Orthorhombic Zr3Rh3Al2Ga from first principles

This crystal was derived from ZrPtGa (P-62m) by replacing 66.7% of the Ga by Al in an ordered pattern, then replacing Pt by Rh.

We optimised the atoms and lattice with plane-wave PBEsol in VASP, keeping the symmetry. For comparison we relaxed it with the machine-learned potential MACE-MPA-0.

Computing times, on virtual CPUs of a shared Intel Xeon server
Method | k-points | One run
PBEsol (VASP) | 5×5×9 | not given
MACE-MPA-0 | n/a | under 1 s on 1 CPU
PBEsol+DMFT (w2dynamics) | 10×6×6 | 11 min on 8 CPUs
One run is the wall time to compute the 9-atom cell from scratch, at fixed geometry with those k-points, plus any analysis of its bands, orbitals and charges, which differs between methods. DMFT's k-points and times are for primitive cells, which can have fewer atoms, and one run covers its bands and all the iterations of its loop.

Optical values are for the mean permittivity over polarisations, from direct transitions, broadened by 0.1 eV or more, and lack excitons, local fields and phonons. They have a k-mesh of their own (8×8×12), which can leave them a few per cent off. Free electrons have Gaussian fillings of 0.2 eV here, and an assumed damping of 0.1 eV. In tests on known metals, the reflectance of orange or red light was typically 5 points off, but up to 30 in coloured ones such as copper and gold. In tests on known crystals, the index and extinction at 193 nm were typically 0.1 off, and at times 0.6. The density of states is a broadened average over interpolated bands, and can be 20% or more from the value at the Fermi level itself.

The crystal is orthorhombic (Amm2). Its primitive cell in JSON:
{"lattice_angstrom": [[7.1711, 0.0299, 0.0], [-3.5597, 6.2254, 0.0], [0.0, 0.0, 3.3624]], "species": ["Al", "Al", "Ga", "Zr", "Zr", "Zr", "Rh", "Rh", "Rh"], "fractional": [[0.7356, 0.9969, 0.5], [0.9969, 0.7356, 0.5], [0.2678, 0.2678, 0.5], [0.3983, 0.0012, 0.0], [0.5958, 0.5958, 0.0], [0.0012, 0.3983, 0.0], [0.9991, 0.9991, 0.0], [0.3343, 0.6711, 0.5], [0.6711, 0.3343, 0.5]]}

At 0 K, MACE-MPA-0 finds it unstable, with imaginary vibration in a supercell of 36 atoms (down to 60i cm⁻¹).

Property | Method and value
Formation energy (eV/atom) | PBEsol gives −0.857, MACE-MPA-0 gives −0.859
Volume per atom (Å³) | PBEsol gives 16.72, MACE-MPA-0 gives 17.28
Reflectance at 589 nm (%) | PBEsol gives 57.5
Refractive index at 589 nm | PBEsol gives 3.96
Extinction coefficient at 193 nm | PBEsol gives 2.15
Bulk modulus (GPa) | MACE-MPA-0 gives 140
Density of states at E_F (states/eV per atom) | PBEsol gives 0.65

It has no band gap in PBEsol, and the states at the Fermi level are mainly Rh d and Zr d. Dynamical mean-field theory (PBEsol+DMFT in w2dynamics; U = 4.5 eV and J = 0.67 eV on Rh d) describes the paramagnet at 600 K. Such results depend on U and J. The paramagnet is a Fermi liquid. It has a mass enhancement of 1.0 and no large unscreened d moment.